Monoclinic PtPd2Ni5Si8 from first principles

The starting structure is that of NiSi (Pnma), with 1/8 of the Ni replaced by Pt and 1/4 of the Ni replaced by Pd in one ordered arrangement.

Structure relaxed by PBEsol in the program VASP. Relaxed separately: the machine-learned potential PET-OMat-S.

Computing times, on virtual CPUs of a shared server
Method | k-points | One run
PBEsol (VASP) | 6×9×3 | 2 min on 12 CPUs
r2SCAN+rVV10 (VASP) | 6×9×3 | 16 min on 8 CPUs
PET-OMat-S | n/a | under 1 s on 1 CPU
One run is the wall time to compute the 16-atom cell from scratch, at fixed geometry with those k-points, plus any analysis of its bands, orbitals and charges, which differs between methods.

The density of states is a broadened average over interpolated bands, and can be 20% or more from the value at the Fermi level itself. The properties listed below are for a state with no moment on Ni.

The crystal is monoclinic, Pm (No. 6), with a = 5.308 Å, b = 3.390 Å, c = 11.496 Å, β = 90.3°. Its sites are Si 1b (0.813, 1/2, 0.3004), 1a (0.191, 0, 0.2188), 1b (0.315, 1/2, 0.4495), 1a (0.667, 0, 0.0472), 1b (0.840, 1/2, 0.7882), 1a (0.160, 0, 0.7047), 1b (0.314, 1/2, 0.9647), 1a (0.695, 0, 0.5302); Ni 1a (0.514, 0, 0.3446), 1b (0.492, 1/2, 0.1610), 1a (0.015, 0, 0.4041), 1a (0.001, 0, 0.9054), 1b (0.997, 1/2, 0.5877); Pd 1b (0.988, 1/2, 0.0982), 1b (0.497, 1/2, 0.6489); Pt 1a (0.502, 0, 0.8462).

At 0 K, PET-OMat-S finds no imaginary vibration in a supercell of 64 atoms.

Method | Formation energy (eV/atom) | Volume per atom (Å³) | Bulk modulus (GPa) | Density of states within 0.4 eV of E_F (states/eV per atom)
PBEsol | −0.596 | 12.93 | n/a | 0.28
PET-OMat-S | −0.486 | 13.30 | 159 | n/a

It has no band gap in PBEsol.